Relaxed structures: Fe6Co2PdNi3

One point defect at a time was put into Fe6Co2PdNi3: Ni-on-Fe antisite (next to 2 Co, 4 Fe, 5 Ni and 1 Pd); Ni-on-Fe antisite (next to 3 Co, 4 Fe, 3 Ni and 2 Pd). The perfect cell has 24 atoms. Its lattice was held, and the atoms relaxed.

Fe6Co2PdNi3 (P2/m), spin-polarized, relaxed in PBEsol:
{"group": "P2/m", "cell": {"a": 5.017, "b": 3.563, "c": 7.894, "beta": 107.5}, "sites": [["Co", "2n", 0.1543, 0.5, 0.827], ["Fe", "1a", 0, 0, 0], ["Fe", "1f", 0, 0.5, 0.5], ["Fe", "2m", 0.3241, 0, 0.6598], ["Fe", "2n", 0.3316, 0.5, 0.175], ["Ni", "1h", 0.5, 0.5, 0.5], ["Ni", "2m", 0.1743, 0, 0.3358], ["Pd", "1d", 0.5, 0, 0]]}

A neutral Ni-on-Fe antisite (next to 2 Co, 4 Fe, 5 Ni and 1 Pd) in Fe6Co2PdNi3 (P2/m), 24-atom cell, spin-polarized, relaxed in PBEsol:
24
Lattice="-4.9523 3.5627 -0.8037 4.9523 3.5627 0.8037 3.8158 0 -7.0082" pbc="T T T"
Fe -1.14 3.563 -7.776
Fe 3.809 3.563 -6.981
Fe 2.378 1.785 -5.914
Fe 2.378 5.34 -5.914
Co 4.789 1.781 -5.524
Co 4.789 5.344 -5.524
Ni -1.605 3.563 -5.315
Fe 0.868 3.563 -4.917
Ni 3.335 3.563 -4.503
Fe 5.844 3.563 -4.098
Ni 1.904 1.788 -3.502
Ni 1.904 5.337 -3.502
Fe 4.37 1.804 -3.106
Fe 4.37 5.322 -3.106
Fe -1.998 3.563 -2.923
Ni 0.474 3.563 -2.497
Ni 2.952 3.563 -2.103
Ni 5.413 3.563 -1.672
Co -0.959 1.769 -1.487
Co -0.959 5.356 -1.487
Fe 1.432 1.803 -1.104
Fe 1.432 5.323 -1.104
Pd -2.475 3.563 -0.423
Pd 2.483 3.563 0.384

A neutral Ni-on-Fe antisite (next to 3 Co, 4 Fe, 3 Ni and 2 Pd) in Fe6Co2PdNi3 (P2/m), 24-atom cell, spin-polarized, relaxed in PBEsol:
24
Lattice="-4.9523 3.5627 -0.8037 4.9523 3.5627 0.8037 3.8158 0 -7.0082" pbc="T T T"
Pd 1.342 3.575 -7.406
Fe 3.809 3.605 -6.996
Fe 3.809 7.083 -6.996
Pd 6.294 3.551 -6.603
Fe 2.372 1.781 -5.904
Ni 2.367 5.344 -5.926
Co 4.763 1.781 -5.56
Co 4.774 5.344 -5.502
Ni -1.621 3.544 -5.335
Fe 0.861 3.586 -4.902
Ni 3.332 3.582 -4.531
Fe 5.813 3.54 -4.098
Fe -0.576 1.781 -3.863
Ni 1.894 1.781 -3.519
Ni 1.908 5.344 -3.513
Fe 4.367 1.781 -3.122
Fe -1.988 3.565 -2.92
Ni 0.482 3.572 -2.485
Fe 2.965 3.56 -2.116
Ni 5.434 3.554 -1.681
Co -0.962 5.344 -1.467
Co -0.938 1.781 -1.443
Fe 1.448 1.781 -1.127
Fe 1.473 5.344 -1.1
